Relaxed structures: VMoN2

One point defect at a time was put into VMoN2: V vacancy; N interstitial. The perfect cell has 32 atoms. Its lattice was held, and the atoms relaxed.

A neutral V vacancy in VMoN2 (P-6m2), 32-atom cell, relaxed in PBEsol (Quantum ESPRESSO):
{"group": "P3m1", "cell": {"a": 5.556, "c": 10.912}, "sites": [["Mo", "1a", 0, 0, 0.3704], ["Mo", "1a", 0, 0, 0.6429], ["Mo", "3d", 0.0037, 0.5018, 0.3687], ["Mo", "3d", 0.5024, 0.0049, 0.632], ["N", "1b", "1/3", "2/3", 0.0005], ["N", "1b", "1/3", "2/3", 0.5009], ["N", "1c", "2/3", "1/3", 0.2375], ["N", "1c", "2/3", "1/3", 0.7663], ["N", "3d", 0.1659, 0.3319, 0.2345], ["N", "3d", 0.1687, 0.3375, 0.7623], ["N", "3d", 0.3322, 0.1661, 0.4986], ["N", "3d", 0.3428, 0.1714, 0.0033], ["V", "1a", 0, 0, 0.1102], ["V", "3d", 0.0081, 0.504, 0.8796], ["V", "3d", 0.5032, 0.0063, 0.1179]]}

A neutral N interstitial in VMoN2 (P-6m2), 32-atom cell, relaxed in PBEsol (Quantum ESPRESSO):
{"group": "P3m1", "cell": {"a": 5.556, "c": 10.912}, "sites": [["Mo", "1c", "2/3", "1/3", 0.3682], ["Mo", "1c", "2/3", "1/3", 0.6296], ["Mo", "3d", 0.1528, 0.3056, 0.3755], ["Mo", "3d", 0.1707, 0.3413, 0.6306], ["N", "1a", 0, 0, 0.5119], ["N", "1a", 0, 0, 0.9859], ["N", "1b", "1/3", "2/3", 0.1709], ["N", "1b", "1/3", "2/3", 0.2908], ["N", "1b", "1/3", "2/3", 0.7627], ["N", "3d", 0.3325, 0.1662, 0.7601], ["N", "3d", 0.3335, 0.1667, 0.2347], ["N", "3d", 0.5002, 0.0004, 0.4993], ["N", "3d", 0.5031, 0.0062, 0.9927], ["V", "1c", "2/3", "1/3", 0.1159], ["V", "1c", "2/3", "1/3", 0.8765], ["V", "3d", 0.1502, 0.3004, 0.1086], ["V", "3d", 0.1709, 0.3417, 0.8758]]}
